Computed properties of CsAlSe2 (C2/c)

CsAlSe2 was built from CsGaSe2 (P-1) by replacing Ga by Al.

How was it computed?
Structure relaxed by r2SCAN in the program VASP. Also run on that structure: the hybrid HSE06 (VASP). Relaxed separately: PBEsol (VASP).

Computing times, on virtual CPUs of a shared Intel Xeon server
Method | k-points | One run
r2SCAN (VASP) | 4×4×4 | not given
PBEsol (VASP) | 4×4×4 | not given
rSCAN (GPAW) | 4×4×4 | 6.2 min on 4 CPUs
DD-r2SCANH (VASP) | 3×2×2 | not given
HSE06 (VASP) | 3×3×3 | not given
One run is the wall time to compute the 8-atom cell from scratch, at fixed geometry with those k-points, plus any analysis of its bands, orbitals and charges, which differs between methods. One run of DD-r2SCANH (VASP) leaves out the run for its permittivity. Semilocal runs correct the energies, forces and stresses of HSE06 (VASP) for a coarse k-mesh, and a single run's time leaves them out.

The HSE06 k-mesh is coarse, which can put its gap about 0.05 eV off.

Where are the atoms?
The crystal is monoclinic (C2/c). Its primitive cell in extended XYZ format, in Å:
8
Lattice="6.0401 0.054 0.3662 -1.5629 7.3205 -0.178 -1.8516 -3.7404 6.2165" pbc="T T T"
Al -1.122 -0.04 6.203
Al 3.748 3.674 0.201
Se -0.86 3.19 1.702
Se 3.485 0.444 4.703
Se 0.406 -1.842 5.826
Se 2.219 5.476 0.579
Cs 0.626 -0.274 2.285
Cs 2 3.909 4.12

Cs has 8 Se at 3.81 to 3.88 Å; Al has 4 Se at 2.39 Å.

What does the calculation predict?
Property | Method and value
Band gap (eV) | r2SCAN gives 3.40, HSE06 gives 3.79, PBEsol gives 2.77
Formation energy (eV/atom) | r2SCAN gives −1.400, PBEsol gives −1.171
Volume per atom (Å³) | r2SCAN gives 34.81, PBEsol gives 33.30
Mean static permittivity | PBEsol gives 8.1
Bulk modulus (GPa) | r2SCAN gives 15, PBEsol gives 15
Harmonic-mean electron mass (m_e) | r2SCAN gives 0.286, HSE06 gives 0.277, PBEsol gives 0.262

In r2SCAN the gap is nearly direct; the valence edge is mainly Se p. The hybrid DD-r2SCANH in the program VASP disagrees on the band gap, giving 4.80 eV.

What is known of its stability?
At 0 K, PBEsol finds no imaginary vibration at the zone centre.